Ba2Cr2O5 (Pbam)

The starting structure is that of Sr2Mn2O5 (Pbam), with Mn replaced by Cr, and Sr replaced by Ba.

VASP relaxed the atoms and the lattice in PBE+U, with PBE PAW potentials (O, Cr_pv, Ba_sv_GW), a 520 eV cutoff, Gaussian smearing of 0.05 eV, U = 3.7 eV on Cr d and 4×2×6 k-points along the computed cell's own vectors. r2SCAN was run once at that geometry, with no U, from the same starting spins. Its potential for Cr has the 3p shell in the core. The spins are collinear and spin–orbit coupling is left out, so no moment has an orbital part. An atom's moment is the part within a sphere round it, so the atoms' moments needn't add up to the cell's. In a test, such moments on V to Ni lay typically 0.2 to 0.4 μB from measured ordered moments. In a test, a search of spin orders like the one below ended with antiparallel spins for three in four known antiferromagnets, and with parallel ones for seven in eight ferromagnets.

Computing times, on virtual CPUs of a shared Intel Xeon server
Method | k-points | Work | Runs | Total CPU time
PBE+U (VASP) | 4×2×6 | 1 cell of 18 atoms, relaxed | 7 | 4.2 h
r2SCAN (VASP) | 4×2×6 | 1 cell of 18 atoms, fixed geometry | 1 | 71 min
A total includes any relaxation, mostly from another method's geometry, and further runs for band edges, spin states, other properties or references, whose cells and meshes can differ.

The PBE+U formation energy is against the pure elements, each relaxed by the same method but with no U on Cr. It includes the fitted corrections of Wang et al. (2021) that the Materials Project uses: −0.687 eV for each O and −1.999 eV for each Cr. In a test on known compounds, such values lay typically 0.05 eV per atom from measured enthalpies, and over 0.18 in one case of ten. It doesn't show whether the crystal is stable against other compounds.

The crystal is orthorhombic (Pbam). Its 18-atom cell in fractional coordinates:
a, b, c = 5.804, 11.407, 3.992 Å; α, β, γ = 90°, 90°, 90°
O 0 0.5 0.5
O 0.5 0 0.5
O 0.4942 0.7396 0.5
O 0.5058 0.2604 0.5
O 0.9942 0.7604 0.5
O 0.0058 0.2396 0.5
O 0.7247 0.611 0
O 0.2753 0.389 0
O 0.7753 0.111 0
O 0.2247 0.889 0
Cr 0.7739 0.634 0.5
Cr 0.2261 0.366 0.5
Cr 0.2739 0.866 0.5
Cr 0.7261 0.134 0.5
Ba 0.7323 0.87 0
Ba 0.2677 0.13 0
Ba 0.2323 0.63 0
Ba 0.7677 0.37 0

Spin moments in μB, in the same order of atoms:
PBE+U: 0.00 0.00 0.00 0.00 0.00 0.00 −0.02 0.02 −0.02 0.02 2.89 −2.89 −2.89 2.89 0.00 0.00 0.00 0.00
r2SCAN: 0.00 0.00 −0.01 0.01 0.01 −0.01 0.00 0.00 0.00 0.00 2.78 −2.78 −2.78 2.78 0.00 0.00 0.00 0.00

Net spin moment of the 18-atom cell: PBE+U gives 0.00 μB, r2SCAN gives 0.00 μB
Formation energy: PBE+U gives −2.593 eV/atom
Volume: PBE+U gives 14.68 Å³ per atom

In PBE+U the state given has antiparallel spins that cancel, and a gap at the computed k-points. Its spins started with sizes of 4 μB on Cr. The crystal was first relaxed from a start with parallel spins, and two other patterns of signs were then tried at that geometry. The lower lay 27 meV per atom of Cr below the first state, so it was relaxed in its turn and is the one given. The first had parallel spins, with a net moment of 12.00 μB for this cell. An order that wasn't tried may lie lower. The relaxation kept the symmetry of the atoms and their starting spins. Any distortions of under 0.02 Å were then averaged out.